Relaxed structures: Mg5SSe4

In Mg5SSe4, one S atom in 7 was replaced by P, As or Sb. All runs used one cell of 70 atoms, in which the atoms and the lattice relaxed.

Mg5SSe4 (Immm), relaxed in HSE06:
{"group": "Immm", "cell": {"a": 3.824, "b": 5.416, "c": 19.144}, "sites": [["Mg", "2a", 0, 0, 0], ["Mg", "4i", 0, 0, 0.2017], ["Mg", "4i", 0, 0, 0.4057], ["S", "2d", 0, 0.5, 0], ["Se", "4j", 0, 0.5, 0.1978], ["Se", "4j", 0, 0.5, 0.4008]]}

P substituting for S in Mg5SSe4 (Immm), 1 in 7, spin-polarized, relaxed in HSE06:
{"group": "C2/m", "cell": {"a": 12.743, "b": 19.077, "c": 11.503, "beta": 95.65}, "sites": [["Mg", "2b", 0, 0.5, 0], ["Mg", "4g", 0, 0.0939, 0], ["Mg", "4g", 0, 0.2977, 0], ["Mg", "4i", 0.0703, 0, 0.2897], ["Mg", "4i", 0.142, 0.5, 0.5722], ["Mg", "4i", 0.2145, 0, 0.8607], ["Mg", "8j", 0.069, 0.4053, 0.2843], ["Mg", "8j", 0.0707, 0.2001, 0.2857], ["Mg", "8j", 0.1427, 0.2973, 0.5717], ["Mg", "8j", 0.1516, 0.0931, 0.5757], ["Mg", "8j", 0.2146, 0.4057, 0.8566], ["Mg", "8j", 0.2148, 0.2016, 0.8578], ["P", "2c", 0, 0, 0.5], ["S", "4i", 0.0721, 0.5, 0.7863], ["S", "4i", 0.1428, 0, 0.0728], ["S", "4i", 0.2085, 0.5, 0.3542], ["Se", "4h", 0, 0.1927, 0.5], ["Se", "4h", 0, 0.3998, 0.5], ["Se", "8j", 0.0713, 0.3014, 0.7853], ["Se", "8j", 0.0731, 0.0993, 0.7876], ["Se", "8j", 0.1423, 0.4006, 0.0706], ["Se", "8j", 0.1429, 0.1978, 0.072], ["Se", "8j", 0.2126, 0.3016, 0.3569], ["Se", "8j", 0.2162, 0.0996, 0.3572]]}

P substituting for S in Mg5SSe4 (Immm), 1 in 7, spin-polarized, relaxed in PBEsol:
{"group": "C2/m", "cell": {"a": 12.706, "b": 19.022, "c": 11.468, "beta": 95.65}, "sites": [["Mg", "2b", 0, 0.5, 0], ["Mg", "4g", 0, 0.0938, 0], ["Mg", "4g", 0, 0.2977, 0], ["Mg", "4i", 0.07, 0, 0.2904], ["Mg", "4i", 0.1422, 0.5, 0.5718], ["Mg", "4i", 0.2145, 0, 0.8601], ["Mg", "8j", 0.0694, 0.4054, 0.2845], ["Mg", "8j", 0.071, 0.2005, 0.2858], ["Mg", "8j", 0.143, 0.2974, 0.5717], ["Mg", "8j", 0.1491, 0.0924, 0.5746], ["Mg", "8j", 0.2146, 0.4058, 0.8568], ["Mg", "8j", 0.2149, 0.2017, 0.8576], ["P", "2c", 0, 0, 0.5], ["S", "4i", 0.0721, 0.5, 0.7863], ["S", "4i", 0.1427, 0, 0.0729], ["S", "4i", 0.2088, 0.5, 0.3542], ["Se", "4h", 0, 0.1938, 0.5], ["Se", "4h", 0, 0.3998, 0.5], ["Se", "8j", 0.0713, 0.3016, 0.7854], ["Se", "8j", 0.0729, 0.0996, 0.7876], ["Se", "8j", 0.1423, 0.4004, 0.0706], ["Se", "8j", 0.1429, 0.1976, 0.0719], ["Se", "8j", 0.213, 0.302, 0.357], ["Se", "8j", 0.2161, 0.0998, 0.357]]}

P substituting for S in Mg5SSe4 (Immm), 1 in 7, spin-polarized, relaxed in r2SCAN:
{"group": "C2/m", "cell": {"a": 12.76, "b": 19.105, "c": 11.518, "beta": 95.65}, "sites": [["Mg", "2b", 0, 0.5, 0], ["Mg", "4g", 0, 0.0942, 0], ["Mg", "4g", 0, 0.298, 0], ["Mg", "4i", 0.07, 0, 0.29], ["Mg", "4i", 0.142, 0.5, 0.5722], ["Mg", "4i", 0.2144, 0, 0.8605], ["Mg", "8j", 0.0693, 0.4051, 0.2844], ["Mg", "8j", 0.0709, 0.2002, 0.2857], ["Mg", "8j", 0.1429, 0.2976, 0.5717], ["Mg", "8j", 0.1506, 0.0931, 0.5753], ["Mg", "8j", 0.2146, 0.4054, 0.8567], ["Mg", "8j", 0.2148, 0.2015, 0.8577], ["P", "2c", 0, 0, 0.5], ["S", "4i", 0.0721, 0.5, 0.7862], ["S", "4i", 0.1427, 0, 0.0728], ["S", "4i", 0.2089, 0.5, 0.3545], ["Se", "4h", 0, 0.1937, 0.5], ["Se", "4h", 0, 0.3999, 0.5], ["Se", "8j", 0.0713, 0.3013, 0.7854], ["Se", "8j", 0.073, 0.0993, 0.7876], ["Se", "8j", 0.1423, 0.4006, 0.0706], ["Se", "8j", 0.1429, 0.198, 0.072], ["Se", "8j", 0.2129, 0.3016, 0.357], ["Se", "8j", 0.216, 0.0995, 0.3571]]}

As substituting for S in Mg5SSe4 (Immm), 1 in 7, spin-polarized, relaxed in HSE06:
{"group": "C2/m", "cell": {"a": 12.759, "b": 19.092, "c": 11.512, "beta": 95.63}, "sites": [["As", "2c", 0, 0, 0.5], ["Mg", "2b", 0, 0.5, 0], ["Mg", "4g", 0, 0.0943, 0], ["Mg", "4g", 0, 0.2977, 0], ["Mg", "4i", 0.0719, 0, 0.2852], ["Mg", "4i", 0.142, 0.5, 0.5723], ["Mg", "4i", 0.2149, 0, 0.86], ["Mg", "8j", 0.0684, 0.4053, 0.284], ["Mg", "8j", 0.0704, 0.1996, 0.2858], ["Mg", "8j", 0.1422, 0.2972, 0.5719], ["Mg", "8j", 0.1545, 0.0944, 0.577], ["Mg", "8j", 0.2142, 0.4054, 0.8566], ["Mg", "8j", 0.2148, 0.2016, 0.8582], ["S", "4i", 0.0724, 0.5, 0.7866], ["S", "4i", 0.1428, 0, 0.0729], ["S", "4i", 0.2074, 0.5, 0.3536], ["Se", "4h", 0, 0.1928, 0.5], ["Se", "4h", 0, 0.3999, 0.5], ["Se", "8j", 0.071, 0.3012, 0.7855], ["Se", "8j", 0.0735, 0.0995, 0.7883], ["Se", "8j", 0.1423, 0.4006, 0.0705], ["Se", "8j", 0.1431, 0.1979, 0.0724], ["Se", "8j", 0.2121, 0.3012, 0.3567], ["Se", "8j", 0.2168, 0.0998, 0.357]]}

As substituting for S in Mg5SSe4 (Immm), 1 in 7, spin-polarized, relaxed in PBEsol:
{"group": "C2/m", "cell": {"a": 12.723, "b": 19.035, "c": 11.479, "beta": 95.62}, "sites": [["As", "2c", 0, 0, 0.5], ["Mg", "2b", 0, 0.5, 0], ["Mg", "4g", 0, 0.0942, 0], ["Mg", "4g", 0, 0.2976, 0], ["Mg", "4i", 0.0718, 0, 0.2856], ["Mg", "4i", 0.1421, 0.5, 0.5721], ["Mg", "4i", 0.215, 0, 0.8595], ["Mg", "8j", 0.0687, 0.4053, 0.2841], ["Mg", "8j", 0.0706, 0.1999, 0.2858], ["Mg", "8j", 0.1424, 0.2972, 0.5718], ["Mg", "8j", 0.1528, 0.0939, 0.5762], ["Mg", "8j", 0.2142, 0.4055, 0.8568], ["Mg", "8j", 0.2149, 0.2016, 0.8581], ["S", "4i", 0.0724, 0.5, 0.7865], ["S", "4i", 0.1428, 0, 0.0729], ["S", "4i", 0.2075, 0.5, 0.3536], ["Se", "4h", 0, 0.1934, 0.5], ["Se", "4h", 0, 0.3998, 0.5], ["Se", "8j", 0.0711, 0.3014, 0.7856], ["Se", "8j", 0.0734, 0.0997, 0.7882], ["Se", "8j", 0.1422, 0.4004, 0.0706], ["Se", "8j", 0.143, 0.1977, 0.0723], ["Se", "8j", 0.2122, 0.3015, 0.3566], ["Se", "8j", 0.2167, 0.1, 0.3569]]}

As substituting for S in Mg5SSe4 (Immm), 1 in 7, spin-polarized, relaxed in r2SCAN:
{"group": "C2/m", "cell": {"a": 12.774, "b": 19.122, "c": 11.527, "beta": 95.63}, "sites": [["As", "2c", 0, 0, 0.5], ["Mg", "2b", 0, 0.5, 0], ["Mg", "4g", 0, 0.0945, 0], ["Mg", "4g", 0, 0.2979, 0], ["Mg", "4i", 0.0716, 0, 0.2856], ["Mg", "4i", 0.142, 0.5, 0.5723], ["Mg", "4i", 0.2148, 0, 0.8599], ["Mg", "8j", 0.0687, 0.4051, 0.2841], ["Mg", "8j", 0.0706, 0.1998, 0.2858], ["Mg", "8j", 0.1425, 0.2976, 0.572], ["Mg", "8j", 0.1534, 0.0944, 0.5765], ["Mg", "8j", 0.2142, 0.4052, 0.8567], ["Mg", "8j", 0.2148, 0.2015, 0.8581], ["S", "4i", 0.0723, 0.5, 0.7865], ["S", "4i", 0.1427, 0, 0.0729], ["S", "4i", 0.2079, 0.5, 0.3538], ["Se", "4h", 0, 0.1937, 0.5], ["Se", "4h", 0, 0.4, 0.5], ["Se", "8j", 0.071, 0.3012, 0.7856], ["Se", "8j", 0.0734, 0.0995, 0.7882], ["Se", "8j", 0.1423, 0.4007, 0.0705], ["Se", "8j", 0.143, 0.198, 0.0723], ["Se", "8j", 0.2124, 0.3013, 0.3567], ["Se", "8j", 0.2167, 0.0998, 0.3569]]}

Sb substituting for S in Mg5SSe4 (Immm), 1 in 7, spin-polarized, relaxed in HSE06:
{"group": "C2/m", "cell": {"a": 12.799, "b": 19.13, "c": 11.54, "beta": 95.58}, "sites": [["Mg", "2b", 0, 0.5, 0], ["Mg", "4g", 0, 0.0953, 0], ["Mg", "4g", 0, 0.2975, 0], ["Mg", "4i", 0.0754, 0, 0.2758], ["Mg", "4i", 0.1421, 0.5, 0.5725], ["Mg", "4i", 0.2158, 0, 0.8583], ["Mg", "8j", 0.0668, 0.4053, 0.2832], ["Mg", "8j", 0.0696, 0.1986, 0.2859], ["Mg", "8j", 0.1412, 0.2973, 0.5724], ["Mg", "8j", 0.161, 0.0972, 0.5797], ["Mg", "8j", 0.2133, 0.4048, 0.8569], ["Mg", "8j", 0.2149, 0.2016, 0.8591], ["S", "4i", 0.073, 0.5, 0.7873], ["S", "4i", 0.1431, 0, 0.0718], ["S", "4i", 0.2048, 0.5, 0.3522], ["Sb", "2c", 0, 0, 0.5], ["Se", "4h", 0, 0.1935, 0.5], ["Se", "4h", 0, 0.4002, 0.5], ["Se", "8j", 0.0705, 0.3008, 0.7861], ["Se", "8j", 0.0745, 0.0999, 0.7898], ["Se", "8j", 0.142, 0.4006, 0.0705], ["Se", "8j", 0.1433, 0.198, 0.073], ["Se", "8j", 0.2106, 0.3002, 0.356], ["Se", "8j", 0.2184, 0.1004, 0.3564]]}

Sb substituting for S in Mg5SSe4 (Immm), 1 in 7, spin-polarized, relaxed in PBEsol:
{"group": "C2/m", "cell": {"a": 12.764, "b": 19.073, "c": 11.508, "beta": 95.58}, "sites": [["Mg", "2b", 0, 0.5, 0], ["Mg", "4g", 0, 0.0951, 0], ["Mg", "4g", 0, 0.2973, 0], ["Mg", "4i", 0.0754, 0, 0.276], ["Mg", "4i", 0.1421, 0.5, 0.5725], ["Mg", "4i", 0.216, 0, 0.8581], ["Mg", "8j", 0.0669, 0.4053, 0.2833], ["Mg", "8j", 0.0695, 0.1986, 0.2858], ["Mg", "8j", 0.1413, 0.2971, 0.5723], ["Mg", "8j", 0.1604, 0.0969, 0.5794], ["Mg", "8j", 0.2133, 0.4049, 0.857], ["Mg", "8j", 0.215, 0.2016, 0.859], ["S", "4i", 0.0731, 0.5, 0.7873], ["S", "4i", 0.1433, 0, 0.0714], ["S", "4i", 0.2047, 0.5, 0.3523], ["Sb", "2c", 0, 0, 0.5], ["Se", "4h", 0, 0.1933, 0.5], ["Se", "4h", 0, 0.4, 0.5], ["Se", "8j", 0.0706, 0.3008, 0.7862], ["Se", "8j", 0.0744, 0.0999, 0.7896], ["Se", "8j", 0.142, 0.4004, 0.0706], ["Se", "8j", 0.1433, 0.1978, 0.073], ["Se", "8j", 0.2103, 0.3002, 0.3558], ["Se", "8j", 0.2183, 0.1005, 0.3564]]}

Sb substituting for S in Mg5SSe4 (Immm), 1 in 7, spin-polarized, relaxed in r2SCAN:
{"group": "C2/m", "cell": {"a": 12.815, "b": 19.162, "c": 11.556, "beta": 95.59}, "sites": [["Mg", "2b", 0, 0.5, 0], ["Mg", "4g", 0, 0.0955, 0], ["Mg", "4g", 0, 0.2977, 0], ["Mg", "4i", 0.0752, 0, 0.2761], ["Mg", "4i", 0.142, 0.5, 0.5724], ["Mg", "4i", 0.2156, 0, 0.8584], ["Mg", "8j", 0.0671, 0.4052, 0.2833], ["Mg", "8j", 0.0698, 0.1987, 0.2858], ["Mg", "8j", 0.1414, 0.2976, 0.5724], ["Mg", "8j", 0.1602, 0.0973, 0.5794], ["Mg", "8j", 0.2133, 0.4046, 0.8569], ["Mg", "8j", 0.2149, 0.2015, 0.8591], ["S", "4i", 0.0729, 0.5, 0.7873], ["S", "4i", 0.1431, 0, 0.0719], ["S", "4i", 0.2052, 0.5, 0.3523], ["Sb", "2c", 0, 0, 0.5], ["Se", "4h", 0, 0.1943, 0.5], ["Se", "4h", 0, 0.4003, 0.5], ["Se", "8j", 0.0706, 0.3008, 0.7861], ["Se", "8j", 0.0743, 0.0999, 0.7899], ["Se", "8j", 0.1421, 0.4007, 0.0705], ["Se", "8j", 0.1433, 0.1982, 0.0729], ["Se", "8j", 0.2109, 0.3003, 0.356], ["Se", "8j", 0.2183, 0.1003, 0.3563]]}
